SnN3Cl (P21/m)

SnN3Cl was modelled from PbN3Cl (P21/m) by replacing Pb by Sn.

Our DFT code relaxed the cell in PBEsol, with our DFT code's soft PAW datasets, plane waves to 420 eV, Gaussian smearing of 0.02 eV. That geometry also served for the hybrid HSE06 (VASP). A copy was also relaxed with r2SCAN (our DFT code).

Computing times, on virtual CPUs of a shared AMD EPYC server
Method | k-points | One run
PBEsol (our DFT code) | 5×6×3 | 26 s on 1 CPU
r2SCAN (our DFT code) | 5×6×3 | 28 s on 1 CPU
PBE0 (VASP) | 3×3×2 | not given
HSE06 (VASP) | 3×3×2 | not given
One run is the wall time to compute the 10-atom cell from scratch, at fixed geometry with those k-points, plus any analysis of its bands, orbitals and charges, which differs between methods.

A machine-learned potential finds that this structure, once disturbed, distorts and gains at least 21 meV per atom.

{"space_group": "P21/m (No. 11)", "abc_angstrom": [5.41, 4.053, 7.51], "angles": [90, 98.59, 90], "sites": [["N", "2e", 0.8739, 0.25, 0.1327], ["N", "2e", 0.6541, 0.25, 0.1414], ["N", "2e", 0.4407, 0.25, 0.146], ["Cl", "2e", 0.2573, 0.25, 0.543], ["Sn", "2e", 0.1286, 0.75, 0.263]]}

Property | Method and value
Band gap (eV) | PBEsol gives 2.18, HSE06 gives 3.01, r2SCAN gives 2.65
Formation energy (eV/atom) | PBEsol gives −0.041, r2SCAN gives 0.023
Volume per atom (Å³) | PBEsol gives 16.28, r2SCAN gives 17.46
Harmonic-mean electron mass (m_e) | PBEsol gives 0.649
Harmonic-mean hole mass (m_e) | PBEsol gives 0.61, r2SCAN gives 0.80
Long-wavelength refractive index | PBEsol gives 2.47, r2SCAN gives 2.20

In PBEsol the gap is indirect; the valence edge is mainly N p and Sn s; the conduction edge is mainly Sn p and N p. rMS-RPBEl in the program VASP has no result, as its relaxation didn't settle in 14 steps. The machine-learned potential MACE-MPA-0 has no result, as it relaxes the crystal to another structure.

At 0 K, PBEsol finds it unstable, with imaginary vibration at the zone centre (down to 27i cm⁻¹).